Relaxed structures: GaB5N4P2

In GaB5N4P2, every P atom was replaced by As or Sb. Each began in the structure of GaB5N4P2, and the atoms and the lattice relaxed within its symmetry.

GaB5N4As2 (Amm2), held on the lattice of GaB5N4P2, relaxed in PBE+D3(BJ) (VASP):
{"group": "Amm2", "cell": {"a": 6.727, "b": 2.825, "c": 15.155}, "sites": [["As", "2a", 0, 0, 0.548], ["As", "2b", 0.5, 0, 0.1162], ["B", "2a", 0, 0, 0.3228], ["B", "2a", 0, 0, 0.6812], ["B", "2a", 0, 0, 0.9667], ["B", "2b", 0.5, 0, 0.6902], ["B", "2b", 0.5, 0, 0.9949], ["Ga", "2b", 0.5, 0, 0.3448], ["N", "2a", 0, 0, 0.2255], ["N", "2a", 0, 0, 0.8693], ["N", "2b", 0.5, 0, 0.4607], ["N", "2b", 0.5, 0, 0.7796]]}
